Crystal record: BeCd3S3Se (R3m)

This crystal was built from BeZn3S3Se (R3m; itself made from BeZn3S4 by substitution) by replacing Zn by Cd.

PBEsol: plane-wave DFT (VASP), gave the structure
PET-OMAD-S: machine-learned potential, relaxed for itself

Computing times, on virtual CPUs of a shared server
Method | k-points | One run
PBEsol (VASP) | 7×7×7 | 4.7 min on 1 CPU
PET-OMAD-S | n/a | under 1 s on 1 CPU
One run is the wall time to compute the 8-atom cell from scratch, at fixed geometry with those k-points, plus any analysis of its bands, orbitals and charges, which differs between methods.

A machine-learned potential finds that this structure, once disturbed, distorts and gains at least 40 meV per atom. The formation energy's elemental references include the S8 molecule.

The crystal is trigonal (R3m). Its primitive cell in fractional coordinates:
a, b, c = 3.98, 3.98, 13.523 Å; α, β, γ = 90°, 98.46°, 120°
Be 0.4989 0.7494 0.2483
S 0.3684 0.1842 0.5526
S 0.8598 0.4299 0.2897
S 0.3962 0.6981 0.0944
Cd 0.0144 0.0072 0.0216
Cd 0.4925 0.2462 0.7387
Cd 0.9852 0.4926 0.4778
Se 0.8846 0.9423 0.8269

Be has 4 S at 2.05 to 2.36 Å.

Property | PBEsol | PET-OMAD-S
Band gap (eV) | 0.83 | n/a
Formation energy (eV/atom) | −0.598 | −0.614
Volume per atom (Å³) | 22.85 | 22.79
Bulk modulus (GPa) | n/a | 61
Harmonic-mean electron mass (m_e) | 0.132 | n/a
Harmonic-mean hole mass (m_e) | 0.32 | n/a

In PBEsol the gap is direct; the valence edge is mainly Se p; the conduction edge is mainly Cd s and S s. Local-orbital RPBE in the program SIESTA disagrees on the volume per atom, giving 24.90 Å³.

At 0 K, PET-OMAD-S finds no imaginary vibration in a supercell of 32 atoms.